Magnetic moments of GdNi5Pb (P63/mmc)

The starting structure is that of LaNi5Sn (P63/mmc), with La replaced by Gd, and Sn replaced by Pb.

VASP relaxed the atoms and the lattice in PBE+U, with PBE PAW potentials (Ni_pv, Gd, Pb_d), a 520 eV cutoff, Gaussian smearing of 0.1 eV, U = 6 eV on Gd f and 6×6×2 k-points along the computed cell's own vectors. The spins are collinear and spin–orbit coupling is left out, so no moment has an orbital part. An atom's moment is the part within a sphere round it, so the atoms' moments needn't add up to the cell's. In a test, a search of spin orders like the one below ended with antiparallel spins for three in four known antiferromagnets, and with parallel ones for seven in eight ferromagnets.

Computing times, on virtual CPUs of a shared Intel Xeon server
Method | k-points | Work | Runs | Total CPU time
PBE+U (VASP) | 6×6×2 | 1 cell of 28 atoms, relaxed | 4 | 52 h
A total includes any relaxation, mostly from another method's geometry, and further runs for band edges, spin states, other properties or references, whose cells and meshes can differ.

The PBE+U formation energy is against the pure elements, each relaxed by the same method, and has no fitted corrections. In a test on known compounds, such values lay typically 0.05 eV per atom from measured enthalpies, and over 0.18 in one case of ten. It doesn't show whether the crystal is stable against other compounds.

Net spin moment of the 28-atom cell: PBE+U gives 25.20 μB
Formation energy: PBE+U gives −0.204 eV/atom
Volume: PBE+U gives 14.94 Å³ per atom

In PBE+U the state given has antiparallel spins that don't cancel, and no gap or one of under 0.1 eV. Its spins started with sizes of 1.5 μB on Ni and 7 μB on Gd. The crystal was first relaxed from a start with the spin of Gd opposed to those of the 3d metals, and two other patterns of signs were then tried at that geometry. The first state is the one given. The nearest other had antiparallel spins that don't cancel, with a net moment of 2.55 μB for this cell, and lay 10 meV per atom of Gd above it. An order that wasn't tried may lie lower. The relaxation kept the symmetry of the atoms and their starting spins. Any distortions of under 0.02 Å were then averaged out.

The crystal is hexagonal, P63/mmc (No. 194), with a = 4.942 Å, c = 19.779 Å. These and the sites are of the conventional cell, and the computed one has 28 atoms.

Element | Site | Position | Spin moment in PBE+U (μB)
Ni | 12k | 0.3320, 0.1660, 0.1493 | −0.19
Ni | 4f | 2/3, 1/3, 0.0465 | −0.09
Ni | 2d | 2/3, 1/3, 1/4 | −0.35
Ni | 2b | 0, 0, 1/4 | −0.30
Gd | 2c | 1/3, 2/3, 1/4 | 6.92
Gd | 2a | 0, 0, 0 | 6.92
Pb | 4f | 1/3, 2/3, 0.0859 | 0.00